Relaxed structures: FeCuZnAl

In FeCuZnAl at 8 GPa, every Zn atom was replaced by Ga, Cd or Hg. Each began in the structure of FeCuZnAl, and the atoms and the lattice relaxed at 8 GPa within its symmetry.

FeCuGaAl (P4mm), at 8 GPa, relaxed in PBE (VASP):
{"group": "P4mm", "cell": {"a": 2.906, "c": 5.709}, "sites": [["Al", "1b", 0.5, 0.5, 0.7329], ["Cu", "1a", 0, 0, 0.9981], ["Fe", "1a", 0, 0, 0.5034], ["Ga", "1b", 0.5, 0.5, 0.2656]]}

FeCuCdAl (P4mm), at 8 GPa, spin-polarized, relaxed in PBE (VASP):
{"group": "P4mm", "cell": {"a": 2.828, "c": 6.867}, "sites": [["Al", "1b", 0.5, 0.5, 0.7506], ["Cd", "1b", 0.5, 0.5, 0.2486], ["Cu", "1a", 0, 0, 0.9717], ["Fe", "1a", 0, 0, 0.5291]]}

FeCuHgAl (P4mm), at 8 GPa, spin-polarized, relaxed in PBE (VASP):
{"group": "P4mm", "cell": {"a": 2.908, "c": 6.59}, "sites": [["Al", "1b", 0.5, 0.5, 0.7496], ["Cu", "1a", 0, 0, 0.9681], ["Fe", "1a", 0, 0, 0.5328], ["Hg", "1b", 0.5, 0.5, 0.2495]]}
